Relaxed structures: MgGa2O4

Hydrostatic pressure was applied to MgGa2O4. The atoms and the lattice relaxed at each pressure.

MgGa2O4 (Fd-3m), relaxed in r2SCAN (GPAW):
{"group": "Fd-3m", "origin": 2, "cell": {"a": 8.372}, "sites": [["Ga", "16c", 0, 0, 0], ["Mg", "8b", 0.125, 0.125, 0.625], ["O", "32e", 0.0109, 0.0109, 0.2391]]}

MgGa2O4 (Fd-3m), at 1.5 GPa, relaxed in PBEsol (VASP):
{"group": "Fd-3m", "origin": 2, "cell": {"a": 8.342}, "sites": [["Ga", "16c", 0, 0, 0], ["Mg", "8b", 0.125, 0.125, 0.625], ["O", "32e", 0.011, 0.011, 0.239]]}

MgGa2O4 (Fd-3m), at 1.5 GPa, relaxed in PBE (CP2K):
{"group": "Fd-3m", "origin": 2, "cell": {"a": 8.47}, "sites": [["Ga", "16c", 0, 0, 0], ["Mg", "8b", 0.125, 0.125, 0.625], ["O", "32e", 0.0114, 0.0114, 0.2386]]}

MgGa2O4 (Fd-3m), at 3 GPa, relaxed in PBEsol (VASP):
{"group": "Fd-3m", "origin": 2, "cell": {"a": 8.32}, "sites": [["Ga", "16c", 0, 0, 0], ["Mg", "8b", 0.125, 0.125, 0.625], ["O", "32e", 0.0109, 0.0109, 0.2391]]}

MgGa2O4 (Fd-3m), at 3 GPa, relaxed in PBE (CP2K):
{"group": "Fd-3m", "origin": 2, "cell": {"a": 8.445}, "sites": [["Ga", "16c", 0, 0, 0], ["Mg", "8b", 0.125, 0.125, 0.625], ["O", "32e", 0.0112, 0.0112, 0.2388]]}

MgGa2O4 (Fd-3m), at 6 GPa, relaxed in PBEsol (VASP):
{"group": "Fd-3m", "origin": 2, "cell": {"a": 8.277}, "sites": [["Ga", "16c", 0, 0, 0], ["Mg", "8b", 0.125, 0.125, 0.625], ["O", "32e", 0.0107, 0.0107, 0.2393]]}

MgGa2O4 (Fd-3m), at 6 GPa, relaxed in r2SCAN (GPAW):
{"group": "Fd-3m", "origin": 2, "cell": {"a": 8.292}, "sites": [["Ga", "16c", 0, 0, 0], ["Mg", "8b", 0.125, 0.125, 0.625], ["O", "32e", 0.0104, 0.0104, 0.2396]]}

MgGa2O4 (Fd-3m), at 6 GPa, relaxed in PBE (CP2K):
{"group": "Fd-3m", "origin": 2, "cell": {"a": 8.397}, "sites": [["Ga", "16c", 0, 0, 0], ["Mg", "8b", 0.125, 0.125, 0.625], ["O", "32e", 0.011, 0.011, 0.239]]}
